Relaxed structures: ZrC

Films of ZrC with (001) faces were cut to different thicknesses. Each has the bulk's composition, and bare surfaces. The in-plane lattice was held at the bulk's, and all atoms relaxed.

The (001) surface of ZrC (Fm-3m), 4.7 Å film, relaxed in PBE (GPAW):
4
Lattice="3.3243 0 0 0 3.3243 0 0 0 15.3553" pbc="T T F"
C 0 0 6.576
Zr 1.662 1.662 6.575
Zr 0 0 8.78
C 1.662 1.662 8.779

The (001) surface of ZrC (Fm-3m), 9.4 Å film, relaxed in PBE (GPAW):
8
Lattice="3.3243 0 0 0 3.3243 0 0 0 20.0659" pbc="T T F"
C 0 0 6.518
Zr 1.662 1.662 6.597
C 1.662 1.662 8.847
Zr 0 0 8.875
C 0 0 11.219
Zr 1.662 1.662 11.191
Zr 0 0 13.469
C 1.662 1.662 13.548

The (001) surface of ZrC (Fm-3m), 14.1 Å film, relaxed in PBE (GPAW):
12
Lattice="3.3243 0 0 0 3.3243 0 0 0 24.7765" pbc="T T F"
C 0 0 6.519
Zr 1.662 1.662 6.6
C 1.662 1.662 8.84
Zr 0 0 8.883
C 0 0 11.201
Zr 1.662 1.662 11.216
Zr 0 0 13.561
C 1.662 1.662 13.575
C 0 0 15.936
Zr 1.662 1.662 15.893
Zr 0 0 18.176
C 1.662 1.662 18.257

The (001) surface of ZrC (Fm-3m), 18.8 Å film, relaxed in PBE (GPAW):
16
Lattice="3.3243 0 0 0 3.3243 0 0 0 29.4871" pbc="T T F"
C 0 0 6.52
Zr 1.662 1.662 6.601
C 1.662 1.662 8.84
Zr 0 0 8.887
C 0 0 11.201
Zr 1.662 1.662 11.224
Zr 0 0 13.571
C 1.662 1.662 13.567
C 0 0 15.92
Zr 1.662 1.662 15.916
Zr 0 0 18.264
C 1.662 1.662 18.286
C 0 0 20.647
Zr 1.662 1.662 20.6
Zr 0 0 22.886
C 1.662 1.662 22.967
